Relaxed structures: SrSi

In SrSi, every Sr atom was replaced by Ca or Ba. Each began in the structure of SrSi, and the atoms and the lattice relaxed within its symmetry.

SrSi (Cmcm), relaxed in PBE+D3(BJ) (Quantum ESPRESSO):
{"group": "Cmcm", "cell": {"a": 4.754, "b": 11.221, "c": 3.995}, "sites": [["Si", "4c", 0, 0.0645, 0.75], ["Sr", "4c", 0, 0.3595, 0.75]]}

SrSi (Cmcm), relaxed in PBE (SIESTA):
{"group": "Cmcm", "cell": {"a": 4.81, "b": 11.415, "c": 4.06}, "sites": [["Si", "4c", 0, 0.0647, 0.75], ["Sr", "4c", 0, 0.3601, 0.75]]}

CaSi (Cmcm), relaxed in PBE+D3(BJ) (Quantum ESPRESSO):
{"group": "Cmcm", "cell": {"a": 4.462, "b": 10.595, "c": 3.851}, "sites": [["Ca", "4c", 0, 0.3598, 0.75], ["Si", "4c", 0, 0.0696, 0.75]]}

BaSi (Cmcm), relaxed in PBE+D3(BJ) (Quantum ESPRESSO):
{"group": "Cmcm", "cell": {"a": 4.986, "b": 11.896, "c": 4.083}, "sites": [["Ba", "4c", 0, 0.3582, 0.75], ["Si", "4c", 0, 0.0583, 0.75]]}

BaSi (Cmcm), relaxed in PBE (SIESTA):
{"group": "Cmcm", "cell": {"a": 5.037, "b": 12.095, "c": 4.168}, "sites": [["Ba", "4c", 0, 0.3602, 0.75], ["Si", "4c", 0, 0.0588, 0.75]]}

BaSi (Cmcm), held on the lattice of SrSi, relaxed in PBEsol (our DFT code):
{"group": "Cmcm", "cell": {"a": 4.741, "b": 11.269, "c": 4.003}, "sites": [["Ba", "4c", 0, 0.353, 0.75], ["Si", "4c", 0, 0.0592, 0.75]]}

BaSi (Cmcm), held on the lattice of SrSi, relaxed in PBE+D3(BJ) (Quantum ESPRESSO):
{"group": "Cmcm", "cell": {"a": 4.753, "b": 11.222, "c": 3.995}, "sites": [["Ba", "4c", 0, 0.3524, 0.75], ["Si", "4c", 0, 0.0593, 0.75]]}

BaSi (Cmcm), held on the lattice of SrSi, relaxed in r2SCAN (our DFT code):
{"group": "Cmcm", "cell": {"a": 4.825, "b": 11.321, "c": 4.055}, "sites": [["Ba", "4c", 0, 0.3546, 0.75], ["Si", "4c", 0, 0.0587, 0.75]]}
